Crystal record: Cs3RbLi2In2F12 (R3m)

This crystal was modelled from Cs2LiInCl6 (R-3m) by replacing 25% of the Cs by Rb in an ordered pattern, then replacing Cl by F.

Structure relaxed by r2SCAN in the program VASP. Relaxed separately: PBEsol (VASP) and the machine-learned potential PET-MAD-S 1.6.

Computing times, on virtual CPUs of a shared Intel Xeon server
Method | k-points | One run
r2SCAN (VASP) | 5×5×5 | 4.6 min on 12 CPUs
PBEsol (VASP) | 5×5×5 | 3.3 min on 6 CPUs
r2SCAN+rVV10 (VASP) | 5×5×5 | 14 min on 6 CPUs
PET-MAD-S 1.6 | n/a | under 1 s on 1 CPU
One run is the wall time to compute the 20-atom cell from scratch, at fixed geometry with those k-points, plus any analysis of its bands, orbitals and charges, which differs between methods.

A machine-learned potential finds that this structure, once disturbed, distorts and gains at least 12 meV per atom.

Property | r2SCAN | PBEsol | PET-MAD-S 1.6
Band gap (eV) | 6.30 | 5.40 | n/a
Formation energy (eV/atom) | −3.024 | −2.771 | −3.029
Volume per atom (Å³) | 16.52 | 16.42 | 16.55
Harmonic-mean electron mass (m_e) | 0.701 | 0.646 | n/a

In r2SCAN the gap is direct; the valence edge is mainly F p; the conduction edge is mainly In s and F p.

At 0 K, PET-MAD-S 1.6 finds it unstable, with imaginary vibration at the zone centre (down to 64i cm⁻¹).

The crystal is trigonal (R3m). Its primitive cell in extended XYZ format, in Å:
20
Lattice="3.0816 -5.3375 0 3.0816 5.3375 0 -3.0816 1.7792 10.0436" pbc="T T T"
Li 3.082 -1.779 2.02
Li 0 3.558 7.967
F 1.513 -0.874 1.168
F 1.581 2.646 8.835
F 3.082 -0.15 3.747
F 1.411 2.744 3.747
F 0 1.949 6.344
F 1.671 -2.594 3.747
F 3.082 -3.59 1.168
F 1.394 4.363 6.344
F -1.581 2.646 8.835
F 1.688 -0.975 6.344
F 0 5.384 8.835
F 4.65 -0.874 1.168
In 3.082 1.779 10.028
In 0 3.558 5.032
Rb 3.082 1.779 6.235
Cs 3.082 1.779 1.502
Cs 0 0 3.852
Cs 0 0 8.538